Relaxed structures: ZrO2

In ZrO2, every Zr atom was replaced by Ti or Hf. Each began in the structure of ZrO2, and the atoms and the lattice relaxed within its symmetry.

TiO2 (C2/m), held on the lattice of ZrO2, relaxed in r2SCAN (VASP):
{"group": "C2/m", "cell": {"a": 13.273, "b": 3.986, "c": 7.063, "beta": 107.15}, "sites": [["O", "4i", 0.0347, 0, 0.8224], ["O", "4i", 0.1423, 0.5, 0.2209], ["O", "4i", 0.1514, 0, 0.5331], ["O", "4i", 0.2488, 0.5, 0.8675], ["Ti", "4i", 0.1005, 0, 0.2507], ["Ti", "4i", 0.2182, 0, 0.7968]]}

TiO2 (C2/m), held on the lattice of ZrO2, relaxed in PBE (VASP):
{"group": "C2/m", "cell": {"a": 13.329, "b": 4.007, "c": 7.101, "beta": 107.13}, "sites": [["O", "4i", 0.0312, 0, 0.816], ["O", "4i", 0.142, 0.5, 0.2247], ["O", "4i", 0.1517, 0, 0.539], ["O", "4i", 0.25, 0, 0.1303], ["Ti", "4i", 0.1022, 0, 0.2577], ["Ti", "4i", 0.2213, 0, 0.7995]]}
